Relaxed structures: CuNCO

A uniaxial stress strained CuNCO along [010]. Positive strain is tensile. The atoms and the rest of the lattice relaxed, so that the only stress is the imposed one.

CuNCO (Cm), relaxed in r2SCAN (our DFT code):
{"group": "Cm", "cell": {"a": 6.638, "b": 11.467, "c": 5.579, "beta": 91.62}, "sites": [["C", "2a", 0.0075, 0.5, 0.721], ["C", "2a", 0.4891, 0.5, 0.3281], ["C", "4b", 0.2358, 0.2523, 0.5084], ["Cu", "4b", 0.0999, 0.1203, 0.9133], ["Cu", "4b", 0.1913, 0.3441, 0.9848], ["N", "2a", 0.0426, 0, 0.123], ["N", "2a", 0.0794, 0.5, 0.9244], ["N", "4b", 0.1888, 0.2347, 0.7101], ["O", "2a", 0.4344, 0.5, 0.5269], ["O", "2a", 0.4369, 0, 0.5242], ["O", "4b", 0.2893, 0.2723, 0.3096]]}

CuNCO (Cm), relaxed in PBEsol (our DFT code):
{"group": "Cm", "cell": {"a": 6.784, "b": 11.353, "c": 5.612, "beta": 91.02}, "sites": [["C", "2a", 0.2389, 0.5, 0.2555], ["C", "2a", 0.2596, 0, 0.6839], ["C", "4b", 0.0181, 0.255, 0.4943], ["Cu", "4b", 0.0505, 0.3415, 0.0162], ["Cu", "4b", 0.1556, 0.1221, 0.0952], ["N", "2a", 0.155, 0.5, 0.0598], ["N", "2a", 0.2066, 0, 0.89], ["N", "4b", 0.0654, 0.238, 0.2918], ["O", "2a", 0.3125, 0, 0.4846], ["O", "2a", 0.3198, 0.5, 0.4446], ["O", "4b", 0.4642, 0.2261, 0.6933]]}

CuNCO (Cm), +1.2% uniaxial strain along [010], relaxed in r2SCAN (our DFT code):
{"group": "Cm", "cell": {"a": 6.619, "b": 11.594, "c": 5.557, "beta": 91.64}, "sites": [["C", "2a", 0.0075, 0.5, 0.7215], ["C", "2a", 0.4905, 0.5, 0.3273], ["C", "4b", 0.2352, 0.2527, 0.509], ["Cu", "4b", 0.1003, 0.1203, 0.9135], ["Cu", "4b", 0.1906, 0.3451, 0.9829], ["N", "2a", 0.045, 0, 0.1217], ["N", "2a", 0.0808, 0.5, 0.9252], ["N", "4b", 0.188, 0.2347, 0.7114], ["O", "2a", 0.435, 0.5, 0.5267], ["O", "2a", 0.4354, 0, 0.5245], ["O", "4b", 0.2888, 0.273, 0.3098]]}

CuNCO (Cm), +1.2% uniaxial strain along [010], relaxed in PBEsol (our DFT code):
{"group": "Cm", "cell": {"a": 6.789, "b": 11.485, "c": 5.582, "beta": 90.95}, "sites": [["C", "2a", 0.2411, 0.5, 0.2517], ["C", "2a", 0.2593, 0, 0.686], ["C", "4b", 0.0173, 0.2551, 0.4943], ["Cu", "4b", 0.0501, 0.3429, 0.0185], ["Cu", "4b", 0.1552, 0.1223, 0.0958], ["N", "2a", 0.1528, 0.5, 0.0579], ["N", "2a", 0.2046, 0, 0.8927], ["N", "4b", 0.0656, 0.2381, 0.2909], ["O", "2a", 0.3135, 0, 0.4861], ["O", "2a", 0.3267, 0.5, 0.4387], ["O", "4b", 0.4628, 0.2259, 0.6939]]}

CuNCO (Cm), +1.2% uniaxial strain along [010], relaxed in r2SCAN+rVV10 (our DFT code):
{"group": "Cm", "cell": {"a": 6.352, "b": 11.402, "c": 5.551, "beta": 92.4}, "sites": [["C", "2a", 0.2462, 0.5, 0.2969], ["C", "2a", 0.26, 0, 0.6617], ["C", "4b", 0.0122, 0.2521, 0.491], ["Cu", "4b", 0.0664, 0.3449, 0.0127], ["Cu", "4b", 0.1449, 0.1195, 0.0801], ["N", "2a", 0.1864, 0.5, 0.0851], ["N", "2a", 0.2068, 0, 0.8679], ["N", "4b", 0.059, 0.2339, 0.2886], ["O", "2a", 0.3057, 0.5, 0.5014], ["O", "2a", 0.315, 0, 0.4615], ["O", "4b", 0.4574, 0.227, 0.6903]]}

CuNCO (Cm), +2.4% uniaxial strain along [010], relaxed in r2SCAN (our DFT code):
{"group": "Cm", "cell": {"a": 6.637, "b": 11.732, "c": 5.505, "beta": 92.12}, "sites": [["C", "2a", 0.0038, 0.5, 0.7241], ["C", "2a", 0.4854, 0.5, 0.3266], ["C", "4b", 0.2388, 0.2508, 0.5099], ["Cu", "4b", 0.1012, 0.1193, 0.9139], ["Cu", "4b", 0.1924, 0.3471, 0.9761], ["N", "2a", 0.0435, 0, 0.1212], ["N", "2a", 0.0812, 0.5, 0.9287], ["N", "4b", 0.1925, 0.2328, 0.7142], ["O", "2a", 0.427, 0.5, 0.526], ["O", "2a", 0.4271, 0, 0.527], ["O", "4b", 0.291, 0.271, 0.3091]]}

CuNCO (Cm), +2.4% uniaxial strain along [010], relaxed in PBEsol (our DFT code):
{"group": "Cm", "cell": {"a": 6.826, "b": 11.621, "c": 5.539, "beta": 90.94}, "sites": [["C", "2a", 0.2448, 0.5, 0.2431], ["C", "2a", 0.2622, 0, 0.6892], ["C", "4b", 0.0145, 0.2542, 0.4949], ["Cu", "4b", 0.0475, 0.3449, 0.0234], ["Cu", "4b", 0.1553, 0.1222, 0.0978], ["N", "2a", 0.1504, 0.5, 0.0525], ["N", "2a", 0.2045, 0, 0.8962], ["N", "4b", 0.0639, 0.2377, 0.29], ["O", "2a", 0.3187, 0, 0.4889], ["O", "2a", 0.3377, 0.5, 0.4262], ["O", "4b", 0.4597, 0.2274, 0.6958]]}

CuNCO (Cm), +2.4% uniaxial strain along [010], relaxed in r2SCAN+rVV10 (our DFT code):
{"group": "Cm", "cell": {"a": 6.347, "b": 11.538, "c": 5.517, "beta": 92.52}, "sites": [["C", "2a", 0.2471, 0.5, 0.2954], ["C", "2a", 0.2611, 0, 0.6624], ["C", "4b", 0.0112, 0.2518, 0.4905], ["Cu", "4b", 0.067, 0.3461, 0.0161], ["Cu", "4b", 0.1442, 0.1192, 0.0799], ["N", "2a", 0.1858, 0.5, 0.0825], ["N", "2a", 0.2062, 0, 0.869], ["N", "4b", 0.058, 0.2333, 0.2869], ["O", "2a", 0.3082, 0.5, 0.5008], ["O", "2a", 0.3173, 0, 0.4615], ["O", "4b", 0.4567, 0.2272, 0.6908]]}

CuNCO (Cm), +3.6% uniaxial strain along [010], other dimensions held, relaxed in r2SCAN (our DFT code):
{"group": "Cm", "cell": {"a": 6.628, "b": 11.869, "c": 5.588, "beta": 91.58}, "sites": [["C", "2a", 0.2415, 0.5, 0.2672], ["C", "2a", 0.2561, 0, 0.6836], ["C", "4b", 0.0182, 0.2535, 0.4877], ["Cu", "4b", 0.0562, 0.3467, 0.0248], ["Cu", "4b", 0.1486, 0.1204, 0.0898], ["N", "2a", 0.1609, 0.5, 0.0682], ["N", "2a", 0.2004, 0, 0.8881], ["N", "4b", 0.0618, 0.2351, 0.2849], ["O", "2a", 0.3121, 0, 0.4857], ["O", "2a", 0.3214, 0.5, 0.459], ["O", "4b", 0.469, 0.2261, 0.687]]}

CuNCO (Cm), +3.6% uniaxial strain along [010], other dimensions held, relaxed in PBEsol (our DFT code):
{"group": "Cm", "cell": {"a": 6.778, "b": 11.757, "c": 5.616, "beta": 90.95}, "sites": [["C", "2a", 0.0069, 0.5, 0.7645], ["C", "2a", 0.4975, 0.5, 0.2986], ["C", "4b", 0.2289, 0.2577, 0.5083], ["Cu", "4b", 0.0967, 0.1238, 0.899], ["Cu", "4b", 0.2031, 0.3448, 0.9774], ["N", "2a", 0.053, 0, 0.0928], ["N", "2a", 0.1044, 0.5, 0.9508], ["N", "4b", 0.183, 0.2407, 0.7117], ["O", "2a", 0.411, 0, 0.5856], ["O", "2a", 0.4433, 0.5, 0.4971], ["O", "4b", 0.2802, 0.2762, 0.3089]]}

CuNCO (Cm), +3.6% uniaxial strain along [010], other dimensions held, relaxed in r2SCAN+rVV10 (our DFT code):
{"group": "Cm", "cell": {"a": 6.358, "b": 11.673, "c": 5.582, "beta": 92.36}, "sites": [["C", "2a", 0.0089, 0.5, 0.7091], ["C", "2a", 0.4978, 0.5, 0.3292], ["C", "4b", 0.2311, 0.2546, 0.5124], ["Cu", "4b", 0.1056, 0.1202, 0.9173], ["Cu", "4b", 0.1836, 0.3454, 0.9844], ["N", "2a", 0.0506, 0, 0.1236], ["N", "2a", 0.0736, 0.5, 0.9181], ["N", "4b", 0.1867, 0.2351, 0.7142], ["O", "2a", 0.4438, 0.5, 0.5285], ["O", "2a", 0.445, 0, 0.5072], ["O", "4b", 0.2831, 0.2763, 0.3138]]}

CuNCO (Cm), +3.6% uniaxial strain along [010], other dimensions held, relaxed in WC (SIESTA):
{"group": "Cm", "cell": {"a": 6.278, "b": 11.707, "c": 5.517, "beta": 94.06}, "sites": [["C", "2a", 0.258, 0.5, 0.2889], ["C", "2a", 0.2662, 0, 0.6658], ["C", "4b", 0.0039, 0.2503, 0.488], ["Cu", "4b", 0.0632, 0.3488, 0.0277], ["Cu", "4b", 0.146, 0.1177, 0.085], ["N", "2a", 0.1928, 0.5, 0.0677], ["N", "2a", 0.2142, 0, 0.8782], ["N", "4b", 0.0451, 0.2327, 0.2767], ["O", "2a", 0.3201, 0, 0.4605], ["O", "2a", 0.3256, 0.5, 0.4985], ["O", "4b", 0.4534, 0.2298, 0.6928]]}
